Relaxed structures: La4PTe2S

In La4PTe2S, every S atom was replaced by O or Se. Each began in the structure of La4PTe2S, and the atoms and the lattice relaxed within its symmetry.

La4PTe2S (P2/m), relaxed in PBEsol:
{"group": "P2/m", "cell": {"a": 7.394, "b": 4.283, "c": 7.714, "beta": 108.74}, "sites": [["La", "2m", 0.2603, 0, 0.7856], ["La", "2n", 0.2372, 0.5, 0.215], ["P", "1a", 0, 0, 0], ["S", "1e", 0.5, 0.5, 0], ["Te", "1f", 0, 0.5, 0.5], ["Te", "1g", 0.5, 0, 0.5]]}

La4PTe2S (P2/m), relaxed in HSE06:
{"group": "P2/m", "cell": {"a": 7.475, "b": 4.32, "c": 7.807, "beta": 108.62}, "sites": [["La", "2m", 0.2596, 0, 0.7875], ["La", "2n", 0.2347, 0.5, 0.213], ["P", "1a", 0, 0, 0], ["S", "1e", 0.5, 0.5, 0], ["Te", "1f", 0, 0.5, 0.5], ["Te", "1g", 0.5, 0, 0.5]]}

La4PTe2O (P2/m), relaxed in PBEsol:
{"group": "P2/m", "cell": {"a": 7.102, "b": 4.146, "c": 7.632, "beta": 108.34}, "sites": [["La", "2m", 0.2808, 0, 0.802], ["La", "2n", 0.2547, 0.5, 0.2034], ["O", "1e", 0.5, 0.5, 0], ["P", "1a", 0, 0, 0], ["Te", "1f", 0, 0.5, 0.5], ["Te", "1g", 0.5, 0, 0.5]]}

La4PTe2Se (P2/m), relaxed in PBEsol:
{"group": "P2/m", "cell": {"a": 7.507, "b": 4.331, "c": 7.724, "beta": 108.84}, "sites": [["La", "2m", 0.2508, 0, 0.7784], ["La", "2n", 0.2315, 0.5, 0.218], ["P", "1a", 0, 0, 0], ["Se", "1e", 0.5, 0.5, 0], ["Te", "1f", 0, 0.5, 0.5], ["Te", "1g", 0.5, 0, 0.5]]}

La4PTe2Se (P2/m), relaxed in HSE06:
{"group": "P2/m", "cell": {"a": 7.584, "b": 4.368, "c": 7.825, "beta": 108.73}, "sites": [["La", "2m", 0.2501, 0, 0.7812], ["La", "2n", 0.2291, 0.5, 0.2154], ["P", "1a", 0, 0, 0], ["Se", "1e", 0.5, 0.5, 0], ["Te", "1f", 0, 0.5, 0.5], ["Te", "1g", 0.5, 0, 0.5]]}

La4PTe2Se (P2/m), held on the lattice of La4PTe2S, relaxed in r2SCAN:
{"group": "P2/m", "cell": {"a": 7.522, "b": 4.355, "c": 7.817, "beta": 108.78}, "sites": [["La", "2m", 0.25, 0, 0.7791], ["La", "2n", 0.2306, 0.5, 0.217], ["P", "1a", 0, 0, 0], ["Se", "1e", 0.5, 0.5, 0], ["Te", "1f", 0, 0.5, 0.5], ["Te", "1g", 0.5, 0, 0.5]]}

La4PTe2Se (P2/m), held on the lattice of La4PTe2S, relaxed in PBEsol:
{"group": "P2/m", "cell": {"a": 7.394, "b": 4.283, "c": 7.714, "beta": 108.74}, "sites": [["La", "2m", 0.2513, 0, 0.7779], ["La", "2n", 0.2324, 0.5, 0.2186], ["P", "1a", 0, 0, 0], ["Se", "1e", 0.5, 0.5, 0], ["Te", "1f", 0, 0.5, 0.5], ["Te", "1g", 0.5, 0, 0.5]]}
